Relaxed structures: ZrIn3

Biaxial strain was applied to ZrIn3 in the (001) plane. Positive strain is tensile. The atoms and the rest of the lattice relaxed, so that the only stress is the imposed one.

ZrIn3 (I4/mmm), relaxed in r2SCAN+D3(BJ)-ATM (our DFT code):
{"group": "I4/mmm", "cell": {"a": 4.238, "c": 9.838}, "sites": [["In", "2b", 0, 0, 0.5], ["In", "4d", 0, 0.5, 0.25], ["Zr", "2a", 0, 0, 0]]}

ZrIn3 (I4/mmm), relaxed in MS-PBEl (VASP):
{"group": "I4/mmm", "cell": {"a": 4.257, "c": 9.851}, "sites": [["In", "2b", 0, 0, 0.5], ["In", "4d", 0, 0.5, 0.25], ["Zr", "2a", 0, 0, 0]]}

ZrIn3 (I4/mmm), relaxed in HSEsol (our DFT code):
{"group": "I4/mmm", "cell": {"a": 4.214, "c": 9.737}, "sites": [["In", "2b", 0, 0, 0.5], ["In", "4d", 0, 0.5, 0.25], ["Zr", "2a", 0, 0, 0]]}

ZrIn3 (I4/mmm), -1.2% biaxial strain in the (001) plane, relaxed in r2SCAN (our DFT code):
{"group": "I4/mmm", "cell": {"a": 4.204, "c": 9.955}, "sites": [["In", "2b", 0, 0, 0.5], ["In", "4d", 0, 0.5, 0.25], ["Zr", "2a", 0, 0, 0]]}

ZrIn3 (I4/mmm), -1.2% biaxial strain in the (001) plane, relaxed in PBEsol (our DFT code):
{"group": "I4/mmm", "cell": {"a": 4.171, "c": 9.843}, "sites": [["In", "2b", 0, 0, 0.5], ["In", "4d", 0, 0.5, 0.25], ["Zr", "2a", 0, 0, 0]]}

ZrIn3 (I4/mmm), -1.2% biaxial strain in the (001) plane, relaxed in LDA (GPAW):
{"group": "I4/mmm", "cell": {"a": 4.115, "c": 9.728}, "sites": [["In", "2b", 0, 0, 0.5], ["In", "4d", 0, 0.5, 0.25], ["Zr", "2a", 0, 0, 0]]}

ZrIn3 (I4/mmm), -1.2% biaxial strain in the (001) plane, relaxed in r2SCAN+D3(BJ)-ATM (our DFT code):
{"group": "I4/mmm", "cell": {"a": 4.187, "c": 9.906}, "sites": [["In", "2b", 0, 0, 0.5], ["In", "4d", 0, 0.5, 0.25], ["Zr", "2a", 0, 0, 0]]}

ZrIn3 (I4/mmm), -1.2% biaxial strain in the (001) plane, relaxed in MS-PBEl (VASP):
{"group": "I4/mmm", "cell": {"a": 4.206, "c": 9.919}, "sites": [["In", "2b", 0, 0, 0.5], ["In", "4d", 0, 0.5, 0.25], ["Zr", "2a", 0, 0, 0]]}

ZrIn3 (I4/mmm), -1.2% biaxial strain in the (001) plane, relaxed in HSEsol (our DFT code):
{"group": "I4/mmm", "cell": {"a": 4.163, "c": 9.81}, "sites": [["In", "2b", 0, 0, 0.5], ["In", "4d", 0, 0.5, 0.25], ["Zr", "2a", 0, 0, 0]]}

ZrIn3 (I4/mmm), -1.2% biaxial strain in the (001) plane, relaxed in HSE06 (our DFT code):
{"group": "I4/mmm", "cell": {"a": 4.208, "c": 9.914}, "sites": [["In", "2b", 0, 0, 0.5], ["In", "4d", 0, 0.5, 0.25], ["Zr", "2a", 0, 0, 0]]}

ZrIn3 (I4/mmm), +1.2% biaxial strain in the (001) plane, relaxed in r2SCAN (our DFT code):
{"group": "I4/mmm", "cell": {"a": 4.306, "c": 9.814}, "sites": [["In", "2b", 0, 0, 0.5], ["In", "4d", 0, 0.5, 0.25], ["Zr", "2a", 0, 0, 0]]}

ZrIn3 (I4/mmm), +1.2% biaxial strain in the (001) plane, relaxed in PBEsol (our DFT code):
{"group": "I4/mmm", "cell": {"a": 4.273, "c": 9.7}, "sites": [["In", "2b", 0, 0, 0.5], ["In", "4d", 0, 0.5, 0.25], ["Zr", "2a", 0, 0, 0]]}

ZrIn3 (I4/mmm), +1.2% biaxial strain in the (001) plane, relaxed in LDA (GPAW):
{"group": "I4/mmm", "cell": {"a": 4.215, "c": 9.581}, "sites": [["In", "2b", 0, 0, 0.5], ["In", "4d", 0, 0.5, 0.25], ["Zr", "2a", 0, 0, 0]]}

ZrIn3 (I4/mmm), +1.2% biaxial strain in the (001) plane, relaxed in r2SCAN+D3(BJ)-ATM (our DFT code):
{"group": "I4/mmm", "cell": {"a": 4.289, "c": 9.766}, "sites": [["In", "2b", 0, 0, 0.5], ["In", "4d", 0, 0.5, 0.25], ["Zr", "2a", 0, 0, 0]]}

ZrIn3 (I4/mmm), +1.2% biaxial strain in the (001) plane, relaxed in MS-PBEl (VASP):
{"group": "I4/mmm", "cell": {"a": 4.308, "c": 9.78}, "sites": [["In", "2b", 0, 0, 0.5], ["In", "4d", 0, 0.5, 0.25], ["Zr", "2a", 0, 0, 0]]}

ZrIn3 (I4/mmm), +1.2% biaxial strain in the (001) plane, relaxed in HSEsol (our DFT code):
{"group": "I4/mmm", "cell": {"a": 4.264, "c": 9.675}, "sites": [["In", "2b", 0, 0, 0.5], ["In", "4d", 0, 0.5, 0.25], ["Zr", "2a", 0, 0, 0]]}

ZrIn3 (I4/mmm), +1.2% biaxial strain in the (001) plane, relaxed in HSE06 (our DFT code):
{"group": "I4/mmm", "cell": {"a": 4.31, "c": 9.778}, "sites": [["In", "2b", 0, 0, 0.5], ["In", "4d", 0, 0.5, 0.25], ["Zr", "2a", 0, 0, 0]]}

ZrIn3 (I4/mmm), +2.4% biaxial strain in the (001) plane, relaxed in r2SCAN (our DFT code):
{"group": "I4/mmm", "cell": {"a": 4.357, "c": 9.738}, "sites": [["In", "2b", 0, 0, 0.5], ["In", "4d", 0, 0.5, 0.25], ["Zr", "2a", 0, 0, 0]]}

ZrIn3 (I4/mmm), +2.4% biaxial strain in the (001) plane, relaxed in PBEsol (our DFT code):
{"group": "I4/mmm", "cell": {"a": 4.323, "c": 9.624}, "sites": [["In", "2b", 0, 0, 0.5], ["In", "4d", 0, 0.5, 0.25], ["Zr", "2a", 0, 0, 0]]}

ZrIn3 (I4/mmm), +2.4% biaxial strain in the (001) plane, relaxed in LDA (GPAW):
{"group": "I4/mmm", "cell": {"a": 4.265, "c": 9.505}, "sites": [["In", "2b", 0, 0, 0.5], ["In", "4d", 0, 0.5, 0.25], ["Zr", "2a", 0, 0, 0]]}

ZrIn3 (I4/mmm), +2.4% biaxial strain in the (001) plane, relaxed in r2SCAN+D3(BJ)-ATM (our DFT code):
{"group": "I4/mmm", "cell": {"a": 4.34, "c": 9.69}, "sites": [["In", "2b", 0, 0, 0.5], ["In", "4d", 0, 0.5, 0.25], ["Zr", "2a", 0, 0, 0]]}

ZrIn3 (I4/mmm), +2.4% biaxial strain in the (001) plane, relaxed in MS-PBEl (VASP):
{"group": "I4/mmm", "cell": {"a": 4.359, "c": 9.708}, "sites": [["In", "2b", 0, 0, 0.5], ["In", "4d", 0, 0.5, 0.25], ["Zr", "2a", 0, 0, 0]]}

ZrIn3 (I4/mmm), +2.4% biaxial strain in the (001) plane, relaxed in HSEsol (our DFT code):
{"group": "I4/mmm", "cell": {"a": 4.314, "c": 9.615}, "sites": [["In", "2b", 0, 0, 0.5], ["In", "4d", 0, 0.5, 0.25], ["Zr", "2a", 0, 0, 0]]}

ZrIn3 (I4/mmm), +2.4% biaxial strain in the (001) plane, relaxed in HSE06 (our DFT code):
{"group": "I4/mmm", "cell": {"a": 4.361, "c": 9.719}, "sites": [["In", "2b", 0, 0, 0.5], ["In", "4d", 0, 0.5, 0.25], ["Zr", "2a", 0, 0, 0]]}

ZrIn3 (I4/mmm), +2.4% biaxial strain in the (001) plane, other dimensions held, relaxed in r2SCAN (our DFT code):
{"group": "I4/mmm", "cell": {"a": 4.357, "c": 9.885}, "sites": [["In", "2b", 0, 0, 0.5], ["In", "4d", 0, 0.5, 0.25], ["Zr", "2a", 0, 0, 0]]}

ZrIn3 (I4/mmm), +2.4% biaxial strain in the (001) plane, other dimensions held, relaxed in PBEsol (our DFT code):
{"group": "I4/mmm", "cell": {"a": 4.323, "c": 9.774}, "sites": [["In", "2b", 0, 0, 0.5], ["In", "4d", 0, 0.5, 0.25], ["Zr", "2a", 0, 0, 0]]}

ZrIn3 (I4/mmm), +2.4% biaxial strain in the (001) plane, other dimensions held, relaxed in LDA (GPAW):
{"group": "I4/mmm", "cell": {"a": 4.265, "c": 9.655}, "sites": [["In", "2b", 0, 0, 0.5], ["In", "4d", 0, 0.5, 0.25], ["Zr", "2a", 0, 0, 0]]}

ZrIn3 (I4/mmm), +2.4% biaxial strain in the (001) plane, other dimensions held, relaxed in r2SCAN+D3(BJ)-ATM (our DFT code):
{"group": "I4/mmm", "cell": {"a": 4.34, "c": 9.838}, "sites": [["In", "2b", 0, 0, 0.5], ["In", "4d", 0, 0.5, 0.25], ["Zr", "2a", 0, 0, 0]]}

ZrIn3 (I4/mmm), +2.4% biaxial strain in the (001) plane, other dimensions held, relaxed in MS-PBEl (VASP):
{"group": "I4/mmm", "cell": {"a": 4.359, "c": 9.851}, "sites": [["In", "2b", 0, 0, 0.5], ["In", "4d", 0, 0.5, 0.25], ["Zr", "2a", 0, 0, 0]]}

ZrIn3 (I4/mmm), +2.4% biaxial strain in the (001) plane, other dimensions held, relaxed in HSEsol (our DFT code):
{"group": "I4/mmm", "cell": {"a": 4.314, "c": 9.739}, "sites": [["In", "2b", 0, 0, 0.5], ["In", "4d", 0, 0.5, 0.25], ["Zr", "2a", 0, 0, 0]]}

ZrIn3 (I4/mmm), +2.4% biaxial strain in the (001) plane, other dimensions held, relaxed in HSE06 (our DFT code):
{"group": "I4/mmm", "cell": {"a": 4.361, "c": 9.841}, "sites": [["In", "2b", 0, 0, 0.5], ["In", "4d", 0, 0.5, 0.25], ["Zr", "2a", 0, 0, 0]]}
